Computed properties of TaRuCu3Pt (Cm)

This crystal was modelled from TaRuNi4 (F-43m) by replacing Ni by Cu, then replacing 25% of the Cu by Pt in an ordered pattern, then rearranging the Pt and Cu atoms into a pattern of space group Cm.

Method
Structure relaxed by r2SCAN in our DFT code. Also run on that structure: the hybrid HSE06 (our DFT code). Relaxed separately: the machine-learned potential PET-MAD-S 1.6.

Computing times, on virtual CPUs of a shared AMD EPYC server
Method | k-points | One run
r2SCAN (our DFT code) | 7×7×7 | 3.6 min on 2 CPUs
r2SCAN (VASP) | 7×7×7 | not given
MS-PBEl (VASP) | 7×7×7 | not given
r2SCAN+SOC (our DFT code) | 7×7×7 | 2.2 min on 6 CPUs
HISS (our DFT code) | 7×7×7 | 96 s on 16 CPUs
HSE06 (our DFT code) | 7×7×7 | 90 s on 16 CPUs
PET-MAD-S 1.6 | n/a | under 1 s on 1 CPU
One run is the wall time to compute the 12-atom cell from scratch, at fixed geometry with those k-points, plus any analysis of its bands, orbitals and charges, which differs between methods.

HSE06 tends to make a metal's bands too wide and its moments too large, so a GGA is often nearer to measurement. The density of states is a broadened average over interpolated bands, and can be 20% or more from the value at the Fermi level itself.

Structure
The crystal is monoclinic (Cm). Its primitive cell in extended XYZ format, in Å:
12
Lattice="-0.0013 -3.4046 -3.3119 -3.4926 -3.3934 0.0838 -3.2361 6.9119 -3.6982" pbc="T T T"
Pt -2.55 2.59 -2.662
Pt -5.926 1.021 -4.453
Cu -2.592 -4.16 -2.534
Cu -2.547 -2.533 -4.207
Cu -4.195 2.736 -4.518
Cu -4.279 -4.228 -4.158
Cu -4.196 1.037 -6.17
Cu -4.278 -2.534 -2.51
Ru -5.088 -1.643 -5.12
Ru -1.778 -1.609 -1.751
Ta -0.036 0.043 -0.044
Ta -3.448 0.043 -3.448

Properties
Method | Formation energy (eV/atom) | Volume per atom (Å³) | Bulk modulus (GPa) | Density of states within 0.4 eV of E_F (states/eV per atom)
r2SCAN | −0.079 | 13.43 | n/a | 0.67
HSE06 | n/a | n/a | n/a | 0.50
PET-MAD-S 1.6 | −0.091 | 13.42 | 219 | n/a

It has no band gap in r2SCAN. It has none in HISS or HSE06 either.

Stability
At 0 K, PET-MAD-S 1.6 finds no imaginary vibration in a supercell of 48 atoms. In r2SCAN another ordering, of space group Cc, lies 11 meV/atom lower.